Relaxed structures: Ta3Mo

In Ta3Mo, every Ta atom was replaced by Ti, Zr or W. Each began in the structure of Ta3Mo, and the atoms and the lattice relaxed within its symmetry.

Ta3Mo (P4/nmm), relaxed in LDA (VASP):
{"group": "P4/nmm", "origin": 2, "cell": {"a": 3.209, "c": 12.933}, "sites": [["Mo", "2c", 0.25, 0.25, 0.6858], ["Ta", "2c", 0.25, 0.25, 0.1934], ["Ta", "2c", 0.25, 0.25, 0.4335], ["Ta", "2c", 0.25, 0.25, 0.9374]]}

Ta3Mo (P4/nmm), relaxed in HSE06 (our DFT code):
{"group": "P4/nmm", "origin": 2, "cell": {"a": 3.246, "c": 13.144}, "sites": [["Mo", "2c", 0.25, 0.25, 0.6852], ["Ta", "2c", 0.25, 0.25, 0.1962], ["Ta", "2c", 0.25, 0.25, 0.4319], ["Ta", "2c", 0.25, 0.25, 0.9365]]}

Ta3Mo (P4/nmm), relaxed in HSE12+SOC (our DFT code):
{"group": "P4/nmm", "origin": 2, "cell": {"a": 3.247, "c": 13.157}, "sites": [["Mo", "2c", 0.25, 0.25, 0.685], ["Ta", "2c", 0.25, 0.25, 0.1967], ["Ta", "2c", 0.25, 0.25, 0.4313], ["Ta", "2c", 0.25, 0.25, 0.9366]]}

Ta3Mo (P4/nmm), relaxed in optB88-vdW (SIESTA):
{"group": "P4/nmm", "origin": 2, "cell": {"a": 3.255, "c": 13.168}, "sites": [["Mo", "2c", 0.25, 0.25, 0.6857], ["Ta", "2c", 0.25, 0.25, 0.1937], ["Ta", "2c", 0.25, 0.25, 0.4336], ["Ta", "2c", 0.25, 0.25, 0.9371]]}

Ti3Mo (P4/nmm), relaxed in PBEsol (our DFT code) (doubtful: two programs disagree under PBEsol):
{"group": "P4/nmm", "origin": 2, "cell": {"a": 3.155, "c": 12.94}, "sites": [["Mo", "2c", 0.25, 0.25, 0.6834], ["Ti", "2c", 0.25, 0.25, 0.2036], ["Ti", "2c", 0.25, 0.25, 0.4292], ["Ti", "2c", 0.25, 0.25, 0.9342]]}

Ti3Mo (P4/nmm), relaxed in LDA (VASP):
{"group": "P4/nmm", "origin": 2, "cell": {"a": 3.126, "c": 12.741}, "sites": [["Mo", "2c", 0.25, 0.25, 0.6839], ["Ti", "2c", 0.25, 0.25, 0.202], ["Ti", "2c", 0.25, 0.25, 0.4299], ["Ti", "2c", 0.25, 0.25, 0.9347]]}

Ti3Mo (P4/nmm), relaxed in r2SCAN+SOC (our DFT code):
{"group": "P4/nmm", "origin": 2, "cell": {"a": 3.188, "c": 13.118}, "sites": [["Mo", "2c", 0.25, 0.25, 0.6829], ["Ti", "2c", 0.25, 0.25, 0.2052], ["Ti", "2c", 0.25, 0.25, 0.428], ["Ti", "2c", 0.25, 0.25, 0.934]]}

Ti3Mo (P4/nmm), relaxed in HSE06 (our DFT code):
{"group": "P4/nmm", "origin": 2, "cell": {"a": 3.176, "c": 13.273}, "sites": [["Mo", "2c", 0.25, 0.25, 0.6819], ["Ti", "2c", 0.25, 0.25, 0.2082], ["Ti", "2c", 0.25, 0.25, 0.4244], ["Ti", "2c", 0.25, 0.25, 0.9341]]}

Ti3Mo (P4/nmm), relaxed in HSE12+SOC (our DFT code):
{"group": "P4/nmm", "origin": 2, "cell": {"a": 3.175, "c": 13.341}, "sites": [["Mo", "2c", 0.25, 0.25, 0.6818], ["Ti", "2c", 0.25, 0.25, 0.2078], ["Ti", "2c", 0.25, 0.25, 0.4216], ["Ti", "2c", 0.25, 0.25, 0.9337]]}

Zr3Mo (P4/nmm), relaxed in r2SCAN (our DFT code):
{"group": "P4/nmm", "origin": 2, "cell": {"a": 3.379, "c": 14.73}, "sites": [["Mo", "2c", 0.25, 0.25, 0.6789], ["Zr", "2c", 0.25, 0.25, 0.2128], ["Zr", "2c", 0.25, 0.25, 0.4262], ["Zr", "2c", 0.25, 0.25, 0.9299]]}

Zr3Mo (P4/nmm), relaxed in PBEsol (our DFT code):
{"group": "P4/nmm", "origin": 2, "cell": {"a": 3.333, "c": 14.5}, "sites": [["Mo", "2c", 0.25, 0.25, 0.6794], ["Zr", "2c", 0.25, 0.25, 0.2113], ["Zr", "2c", 0.25, 0.25, 0.428], ["Zr", "2c", 0.25, 0.25, 0.9302]]}

Zr3Mo (P4/nmm), relaxed in LDA (VASP):
{"group": "P4/nmm", "origin": 2, "cell": {"a": 3.31, "c": 14.341}, "sites": [["Mo", "2c", 0.25, 0.25, 0.6798], ["Zr", "2c", 0.25, 0.25, 0.2105], ["Zr", "2c", 0.25, 0.25, 0.4285], ["Zr", "2c", 0.25, 0.25, 0.9304]]}

Zr3Mo (P4/nmm), relaxed in r2SCAN+SOC (our DFT code):
{"group": "P4/nmm", "origin": 2, "cell": {"a": 3.38, "c": 14.727}, "sites": [["Mo", "2c", 0.25, 0.25, 0.6789], ["Zr", "2c", 0.25, 0.25, 0.2128], ["Zr", "2c", 0.25, 0.25, 0.4262], ["Zr", "2c", 0.25, 0.25, 0.9299]]}

Zr3Mo (P4/nmm), relaxed in HSE06 (our DFT code):
{"group": "P4/nmm", "origin": 2, "cell": {"a": 3.374, "c": 14.863}, "sites": [["Mo", "2c", 0.25, 0.25, 0.6792], ["Zr", "2c", 0.25, 0.25, 0.2133], ["Zr", "2c", 0.25, 0.25, 0.4213], ["Zr", "2c", 0.25, 0.25, 0.93]]}

Zr3Mo (P4/nmm), relaxed in HSE12+SOC (our DFT code):
{"group": "P4/nmm", "origin": 2, "cell": {"a": 3.378, "c": 14.946}, "sites": [["Mo", "2c", 0.25, 0.25, 0.6798], ["Zr", "2c", 0.25, 0.25, 0.2133], ["Zr", "2c", 0.25, 0.25, 0.4194], ["Zr", "2c", 0.25, 0.25, 0.9299]]}

W3Mo (P4/nmm), relaxed in r2SCAN (our DFT code):
{"group": "P4/nmm", "origin": 2, "cell": {"a": 3.164, "c": 12.66}, "sites": [["Mo", "2c", 0.25, 0.25, 0.6874], ["W", "2c", 0.25, 0.25, 0.188], ["W", "2c", 0.25, 0.25, 0.4374], ["W", "2c", 0.25, 0.25, 0.9372]]}

W3Mo (P4/nmm), relaxed in PBEsol (our DFT code):
{"group": "P4/nmm", "origin": 2, "cell": {"a": 3.147, "c": 12.594}, "sites": [["Mo", "2c", 0.25, 0.25, 0.6873], ["W", "2c", 0.25, 0.25, 0.1881], ["W", "2c", 0.25, 0.25, 0.4374], ["W", "2c", 0.25, 0.25, 0.9372]]}

W3Mo (P4/nmm), relaxed in LDA (VASP):
{"group": "P4/nmm", "origin": 2, "cell": {"a": 3.135, "c": 12.544}, "sites": [["Mo", "2c", 0.25, 0.25, 0.6873], ["W", "2c", 0.25, 0.25, 0.1881], ["W", "2c", 0.25, 0.25, 0.4374], ["W", "2c", 0.25, 0.25, 0.9372]]}

W3Mo (P4/nmm), relaxed in r2SCAN+SOC (our DFT code):
{"group": "P4/nmm", "origin": 2, "cell": {"a": 3.164, "c": 12.662}, "sites": [["Mo", "2c", 0.25, 0.25, 0.6874], ["W", "2c", 0.25, 0.25, 0.188], ["W", "2c", 0.25, 0.25, 0.4373], ["W", "2c", 0.25, 0.25, 0.9373]]}

W3Mo (P4/nmm), relaxed in HSE06 (our DFT code):
{"group": "P4/nmm", "origin": 2, "cell": {"a": 3.158, "c": 12.609}, "sites": [["Mo", "2c", 0.25, 0.25, 0.6874], ["W", "2c", 0.25, 0.25, 0.1884], ["W", "2c", 0.25, 0.25, 0.4371], ["W", "2c", 0.25, 0.25, 0.9372]]}

W3Mo (P4/nmm), relaxed in optB88-vdW (SIESTA):
{"group": "P4/nmm", "origin": 2, "cell": {"a": 3.181, "c": 12.727}, "sites": [["Mo", "2c", 0.25, 0.25, 0.6874], ["W", "2c", 0.25, 0.25, 0.1879], ["W", "2c", 0.25, 0.25, 0.4375], ["W", "2c", 0.25, 0.25, 0.9372]]}

W3Mo (P4/nmm), held on the lattice of Ta3Mo, relaxed in r2SCAN (our DFT code):
{"group": "P4/nmm", "origin": 2, "cell": {"a": 3.248, "c": 13.147}, "sites": [["Mo", "2c", 0.25, 0.25, 0.6876], ["W", "2c", 0.25, 0.25, 0.1874], ["W", "2c", 0.25, 0.25, 0.4378], ["W", "2c", 0.25, 0.25, 0.9373]]}

W3Mo (P4/nmm), held on the lattice of Ta3Mo, relaxed in PBEsol (our DFT code):
{"group": "P4/nmm", "origin": 2, "cell": {"a": 3.227, "c": 13.032}, "sites": [["Mo", "2c", 0.25, 0.25, 0.6875], ["W", "2c", 0.25, 0.25, 0.1876], ["W", "2c", 0.25, 0.25, 0.4377], ["W", "2c", 0.25, 0.25, 0.9372]]}

W3Mo (P4/nmm), held on the lattice of Ta3Mo, relaxed in LDA (VASP):
{"group": "P4/nmm", "origin": 2, "cell": {"a": 3.209, "c": 12.933}, "sites": [["Mo", "2c", 0.25, 0.25, 0.6874], ["W", "2c", 0.25, 0.25, 0.1877], ["W", "2c", 0.25, 0.25, 0.4377], ["W", "2c", 0.25, 0.25, 0.9372]]}

W3Mo (P4/nmm), held on the lattice of Ta3Mo, relaxed in r2SCAN+SOC (our DFT code):
{"group": "P4/nmm", "origin": 2, "cell": {"a": 3.246, "c": 13.157}, "sites": [["Mo", "2c", 0.25, 0.25, 0.6875], ["W", "2c", 0.25, 0.25, 0.1875], ["W", "2c", 0.25, 0.25, 0.4377], ["W", "2c", 0.25, 0.25, 0.9373]]}

W3Mo (P4/nmm), held on the lattice of Ta3Mo, relaxed in HSE06 (our DFT code):
{"group": "P4/nmm", "origin": 2, "cell": {"a": 3.246, "c": 13.143}, "sites": [["Mo", "2c", 0.25, 0.25, 0.6875], ["W", "2c", 0.25, 0.25, 0.1879], ["W", "2c", 0.25, 0.25, 0.4374], ["W", "2c", 0.25, 0.25, 0.9373]]}
